Trigonal LaTlTe2 from first principles

This crystal was modelled from ScTlSe2 (R-3m) by replacing Sc by La, then replacing Se by Te.

How was it computed?
r2SCAN: meta-GGA DFT (VASP), gave the structure
G0W0@PBE: many-body GW (VASP), at the r2SCAN geometry
PBEsol: plane-wave DFT (VASP), relaxed for itself

Computing times, on virtual CPUs of a shared Intel Xeon server
Method | k-points | One run
r2SCAN (VASP) | 7×7×7 | not given
PBEsol (VASP) | 7×7×7 | not given
HSE06@PBE (GPAW) | 4×4×4 | 4.6 min on 2 CPUs
G0W0@PBE (VASP) | 3×3×3 | not given
One run is the wall time to compute the 4-atom cell from scratch, at fixed geometry with those k-points, plus any analysis of its bands, orbitals and charges, which differs between methods.

The G0W0@PBE k-mesh misses a band edge, which was reached by a step of 0.42 eV along the r2SCAN bands. Spin-orbit coupling is left out of the properties listed below, though the crystal holds Te and Tl.

Where are the atoms?
The crystal is trigonal (R-3m). Its primitive cell in JSON:
{"lattice_angstrom": [[2.3356, -4.0454, 0.0], [-2.3356, -4.0454, 0.0], [0.0, 2.697, -8.1089]], "species": ["La", "Te", "Te", "Tl"], "fractional": [[0.0, 0.0, 0.0], [0.2591, 0.2591, 0.7774], [0.7409, 0.7409, 0.2226], [0.5, 0.5, 0.5]]}

What is known of its stability?
At 0 K, PBEsol finds no imaginary vibration at the zone centre.

What does the calculation predict?
Band gap (eV): r2SCAN gives 1.37, G0W0@PBE gives 1.85, PBEsol gives 0.79
Formation energy (eV/atom): r2SCAN gives −1.360, PBEsol gives −1.082
Volume per atom (Å³): r2SCAN gives 38.31, PBEsol gives 36.04
Mean static permittivity: PBEsol gives 20.4
Bulk modulus (GPa): r2SCAN gives 31, PBEsol gives 33

In r2SCAN the gap is indirect; the valence edge is mainly Te p and Tl s; the conduction edge is mainly La d. mBJ in the program VASP has no result, as it failed a test of convergence.